Relaxed structures: In2GaPAs2

Films of In2GaPAs2 with (11-20) faces were cut to different thicknesses. Each has the bulk's composition, and bare surfaces. Indices refer to the conventional cell of the ordered crystal (P3m1). The in-plane lattice was held at the bulk's, and all atoms relaxed.

The (11-20) surface of In2GaPAs2 (P3m1), 4.2 Å film, relaxed in PBE (VASP):
12
Lattice="10.3855 0 0 0 7.3048 0 0 0 15.1084" pbc="T T F"
As 10.131 3.73 6.141
As 3.326 6.331 6.104
P 6.922 1.442 6.562
Ga 7.939 3.472 7.243
In 0.922 5.878 7.171
In 4.513 1.06 7.328
In 4.513 4.713 7.781
In 0.922 2.225 7.938
Ga 7.939 7.125 7.865
P 6.922 5.094 8.547
As 10.131 0.078 8.967
As 3.326 2.679 9.004

The (11-20) surface of In2GaPAs2 (P3m1), 6.3 Å film, relaxed in PBE (VASP):
18
Lattice="10.3855 0 0 0 7.3048 0 0 0 17.2168" pbc="T T F"
As 3.542 6.023 6.142
As 10.175 3.582 6.161
P 7.069 1.3 6.51
In 4.544 1.055 6.835
In 0.955 5.887 6.766
Ga 7.878 3.482 7.03
As 10.17 0.118 8.608
Ga 7.647 0.194 8.608
As 3.297 2.625 8.608
In 0.586 2.666 8.608
In 4.297 5.113 8.608
P 6.936 5.065 8.608
Ga 7.878 3.482 10.187
In 4.544 1.055 10.382
In 0.955 5.887 10.451
P 7.069 1.3 10.707
As 10.175 3.582 11.056
As 3.542 6.023 11.075

The (11-20) surface of In2GaPAs2 (P3m1), 8.4 Å film, relaxed in PBE (VASP):
24
Lattice="10.3855 0 0 0 7.3048 0 0 0 19.3252" pbc="T T F"
As 10.154 3.594 6.109
As 3.513 6.05 6.061
P 7.092 1.293 6.599
In 0.966 5.839 6.857
In 4.584 0.987 6.961
Ga 7.929 3.46 7.169
In 0.707 2.548 8.399
In 4.35 5.008 8.396
Ga 7.689 0.111 8.599
As 10.192 0.067 8.671
As 3.374 2.554 8.679
P 6.955 5.015 8.689
P 6.955 1.362 10.636
As 3.374 6.206 10.646
As 10.192 3.719 10.654
Ga 7.689 3.763 10.726
In 4.35 1.355 10.929
In 0.707 6.2 10.927
Ga 7.929 7.112 12.156
In 4.584 4.639 12.365
In 0.966 2.187 12.469
P 7.092 4.945 12.726
As 10.154 7.246 13.216
As 3.513 2.398 13.264
